Computed properties of B4AlSb3As2 (Imm2)

This crystal was modelled from Ga4AlSb5 (Imm2; itself made from GaSb by substitution) by replacing Ga by B, then replacing 40% of the Sb by As in an ordered pattern.

How was it computed?
We optimised the atoms and lattice with plane-wave PBE in VASP, keeping the symmetry. For comparison we relaxed it with the machine-learned potential PET-OMAD-S.

Computing times, on virtual CPUs of a shared server
Method | k-points | One run
PBE (VASP) | 8×8×8 | 2.7 min on 2 CPUs
PET-OMAD-S | n/a | under 1 s on 1 CPU
One run is the wall time to compute the 10-atom cell from scratch, at fixed geometry with those k-points, plus any analysis of its bands, orbitals and charges, which differs between methods.

The density of states is a broadened average over interpolated bands, and can be 20% or more from the value at the Fermi level itself. The orbitals' densities at the program's own Fermi level add up to more than the PBE density of states. Two such values in three are over 10% too low, and some by half.

Where are the atoms?
The crystal is orthorhombic, Imm2 (No. 44), with a = 3.688 Å, b = 18.837 Å, c = 5.313 Å. Its sites are Al 2a (0, 0, 0.021); B 4d (0, 0.3923, 0.978), 4d (0, 0.1995, 0.020); As 4d (0, 0.1121, 0.261); Sb 4d (0, 0.3006, 0.264), 2b (0, 1/2, 0.182).

What is known of its stability?
At 0 K, PET-OMAD-S finds no imaginary vibration in a supercell of 80 atoms. In PBE it is unstable against its elements.

What does the calculation predict?
Formation energy (eV/atom): PBE gives 0.252, PET-OMAD-S gives 0.232
Volume per atom (Å³): PBE gives 18.45, PET-OMAD-S gives 17.79
Bulk modulus (GPa): PET-OMAD-S gives 97
Density of states within 0.4 eV of E_F (states/eV per atom): PBE gives 0.07

It has no band gap in PBE.